HfTiSi8C10 (Cm)

This crystal was built from TiSi4C5 (Imm2; itself made from SiC by substitution) by replacing 50% of the Ti by Hf in an ordered pattern.

The geometry is from PBE (VASP, 520 eV cutoff) under symmetry constraints. Single-point runs followed with the hybrid PBEsol0 (VASP). Values from the machine-learned potential MACE-MPA-0 follow a separate relaxation.

Computing times, on virtual CPUs of a shared server
Method | k-points | One run
PBE (VASP) | 4×4×4 | 5.6 min on 1 CPU
mBJ (VASP) | 4×4×4 | 9 min on 6 CPUs
PBEsol0 (VASP) | 2×2×2 | 5.1 min on 4 CPUs
MACE-MPA-0 | n/a | under 1 s on 1 CPU
One run is the wall time to compute the 20-atom cell from scratch, at fixed geometry with those k-points, plus any analysis of its bands, orbitals and charges, which differs between methods.

The formation energy's elemental references include diamond-cubic C.

data_HfTiSi8C10
_symmetry_space_group_name_H-M 'Cm'
_symmetry_Int_Tables_number 8
_cell_length_a 5.458
_cell_length_b 16.049
_cell_length_c 5.457
_cell_angle_alpha 90
_cell_angle_beta 109.54
_cell_angle_gamma 90
loop_
_atom_site_label
_atom_site_fract_x
_atom_site_fract_y
_atom_site_fract_z
C1 0.4976 0.2992 0.5045
C2 0.4946 0.1994 0.0029
C3 0.4918 0.3866 0.0076
C4 0.497 0.108 0.5035
C5 0.5325 0 0.9867
C6 0.0138 0 0.4677
Si1 0.1225 0.2043 0.8771
Si2 0.1239 0.2978 0.3762
Si3 0.1253 0.1052 0.3737
Si4 0.1259 0.3953 0.8751
Hf1 0.1208 0 0.8796
Ti1 0.6258 0 0.3747

Property | Method and value
Band gap (eV) | PBE gives 1.03, PBEsol0 gives 2.50
Formation energy (eV/atom) | PBE gives −0.167, MACE-MPA-0 gives −0.136
Volume per atom (Å³) | PBE gives 11.26, MACE-MPA-0 gives 11.30
Bulk modulus (GPa) | MACE-MPA-0 gives 189
Harmonic-mean electron mass (m_e) | PBE gives 0.385
Harmonic-mean hole mass (m_e) | PBE gives 0.80

In PBE the gap is direct in this ordered cell; the valence edge is mainly C p.

At 0 K, MACE-MPA-0 finds no imaginary vibration in a supercell of 80 atoms.